Crystal record: Y3NiAl4 (Im-3m)

Y3NiAl4 was derived from YAl (Pm-3m) by replacing 25% of the Y by Ni in an ordered pattern.

How was it computed?
VASP relaxed the cell in r2SCAN, with PBE PAW potentials (Al, Ni, Y_sv), a 450 eV cutoff, Gaussian smearing of 0.1 eV. A copy was also relaxed with PBEsol (VASP) and the machine-learned potential PET-OMAD-S.

Computing times, on virtual CPUs of a shared AMD EPYC server
Method | k-points | One run
r2SCAN (VASP) | 8×8×8 | 4.3 min on 2 CPUs
PBEsol (VASP) | 8×8×8 | 2.2 min on 1 CPU
LAK (VASP) | 8×8×8 | 18 min on 1 CPU
PET-OMAD-S | n/a | under 1 s on 1 CPU
One run is the wall time to compute the 8-atom cell from scratch, at fixed geometry with those k-points, plus any analysis of its bands, orbitals and charges, which differs between methods.

A machine-learned potential finds that this structure, once disturbed, distorts and gains at least 201 meV per atom. The properties listed below are for a state with no moment on Ni. The density of states is a broadened average over interpolated bands, and can be 20% or more from the value at the Fermi level itself.

Where are the atoms?
data_Y3NiAl4
_symmetry_space_group_name_H-M 'Im-3m'
_symmetry_Int_Tables_number 229
_cell_length_a 6.966
_cell_length_b 6.966
_cell_length_c 6.966
_cell_angle_alpha 90
_cell_angle_beta 90
_cell_angle_gamma 90
loop_
_atom_site_label
_atom_site_fract_x
_atom_site_fract_y
_atom_site_fract_z
Al1 0.25 0.25 0.25
Ni1 0 0 0
Y1 0 0 0.5

What does the calculation predict?
Method | Formation energy (eV/atom) | Volume per atom (Å³) | Bulk modulus (GPa) | Density of states within 0.4 eV of E_F (states/eV per atom)
r2SCAN | −0.182 | 21.13 | n/a | 0.74
PBEsol | −0.192 | 20.53 | 71 | 0.78
PET-OMAD-S | n/a | 20.30 | 69 | n/a

It has no band gap in r2SCAN, and the states at the Fermi level are mainly Y d and Ni d. The hybrid HSE06 in the program VASP has no result, as it failed a test of convergence. The hybrid HSE12s in the program VASP has no result, as it failed a test of convergence.

What is known of its stability?
At 0 K, PBEsol finds it unstable, with imaginary vibration at the zone centre (down to 132i cm⁻¹).